Relaxed structures: InGaAsSb

In strained InGaAsSb, one As atom in 7 was replaced by P or Sn. All runs used one cell of 28 atoms, in which the atoms and the lattice normal to the strained plane relaxed.

InGaAsSb (R3m), under +1.5% of biaxial strain in the (0001) plane (on the ordered crystal's own axes), relaxed in LDA (VASP):
{"group": "R3m", "cell": {"a": 4.333, "c": 20.966}, "sites": [["As", "3a", 0, 0, 0.1299], ["Ga", "3a", 0, 0, 0.4948], ["In", "3a", 0, 0, 0.0055], ["Sb", "3a", 0, 0, 0.6198]]}

P substituting for As in InGaAsSb (R3m), under +1.5% of biaxial strain in the (0001) plane (on the ordered crystal's own axes), 1 in 7, relaxed in LDA (VASP):
{"group": "R3", "cell": {"a": 11.463, "c": 20.894}, "sites": [["As", "9b", 0.0487, 0.2401, 0.5361], ["As", "9b", 0.1424, 0.7159, 0.8705], ["Ga", "3a", 0, 0, 0.5051], ["Ga", "9b", 0.0482, 0.2376, 0.1721], ["Ga", "9b", 0.1487, 0.7126, 0.5058], ["In", "3a", 0, 0, 0.9917], ["In", "9b", 0.0468, 0.2381, 0.6608], ["In", "9b", 0.1422, 0.7144, 0.9953], ["P", "3a", 0, 0, 0.8704], ["Sb", "3a", 0, 0, 0.3799], ["Sb", "9b", 0.0468, 0.2364, 0.0465], ["Sb", "9b", 0.1434, 0.7134, 0.3805]]}

Sn substituting for As in InGaAsSb (R3m), under +1.5% of biaxial strain in the (0001) plane (on the ordered crystal's own axes), 1 in 7, relaxed in LDA (VASP):
{"group": "R3", "cell": {"a": 11.463, "c": 21.169}, "sites": [["As", "9b", 0.0465, 0.2344, 0.5377], ["As", "9b", 0.1428, 0.7109, 0.8681], ["Ga", "3a", 0, 0, 0.5061], ["Ga", "9b", 0.0463, 0.2394, 0.1721], ["Ga", "9b", 0.1369, 0.7168, 0.5054], ["In", "3a", 0, 0, 0.9994], ["In", "9b", 0.049, 0.2367, 0.6613], ["In", "9b", 0.1449, 0.7153, 0.9913], ["Sb", "3a", 0, 0, 0.3807], ["Sb", "9b", 0.0485, 0.2412, 0.0481], ["Sb", "9b", 0.1402, 0.7168, 0.3805], ["Sn", "3a", 0, 0, 0.8704]]}
